Relaxed structures: Ti2CSi

Films of Ti2CSi with (100) faces were cut to different thicknesses. Each has the bulk's composition, and bare surfaces. Indices refer to the conventional cell of the ordered crystal (P21/m). The in-plane lattice was held at the bulk's, and all atoms relaxed.

The (100) surface of Ti2CSi (P21/m), 4.7 Å film, relaxed in PBE (Quantum ESPRESSO):
8
Lattice="3.0736 0 0 0 7.2579 0 0 0 15.9729" pbc="T T F"
Si 0.768 6.075 6.367
C 0.768 2.425 6.924
Ti 2.305 3.914 6.921
Ti 2.305 0.971 7.011
C 2.305 4.186 9.049
Ti 0.768 5.641 8.962
Ti 0.768 2.697 9.052
Si 2.305 0.536 9.606

The (100) surface of Ti2CSi (P21/m), 9.3 Å film, relaxed in PBE (Quantum ESPRESSO):
16
Lattice="3.0736 0 0 0 7.2579 0 0 0 20.6354" pbc="T T F"
Ti 2.305 1.445 6.536
C 0.768 2.8 6.811
Si 0.768 6.457 6.849
Ti 2.305 4.189 7.231
Si 2.305 0.138 8.655
Ti 0.768 2.466 9.146
C 2.305 3.932 9.336
Ti 0.768 5.387 9.509
Ti 2.305 0.578 11.126
C 0.768 2.033 11.299
Ti 2.305 3.498 11.489
Si 0.768 5.827 11.98
Ti 0.768 1.776 13.404
C 2.305 3.165 13.825
Si 2.305 6.765 13.786
Ti 0.768 4.519 14.099

The (100) surface of Ti2CSi (P21/m), 14.0 Å film, relaxed in PBE (Quantum ESPRESSO):
24
Lattice="3.0736 0 0 0 7.2579 0 0 0 25.2979" pbc="T T F"
Ti 2.305 1.428 6.54
C 0.768 2.783 6.829
Si 0.768 6.44 6.811
Ti 2.305 4.174 7.242
Si 2.305 0.126 8.66
Ti 0.768 2.451 9.16
C 2.305 3.903 9.364
Ti 0.768 5.351 9.48
Ti 2.305 0.634 11.125
C 0.768 2.037 11.4
Ti 2.305 3.48 11.583
Si 0.768 5.786 11.881
Si 2.305 6.79 13.417
Ti 0.768 1.838 13.715
C 2.305 3.281 13.898
Ti 0.768 4.684 14.173
Ti 2.305 7.225 15.818
C 0.768 1.415 15.934
Ti 2.305 2.867 16.138
Si 0.768 5.192 16.638
Ti 0.768 1.144 18.056
C 2.305 2.535 18.469
Si 2.305 6.136 18.487
Ti 0.768 3.89 18.758
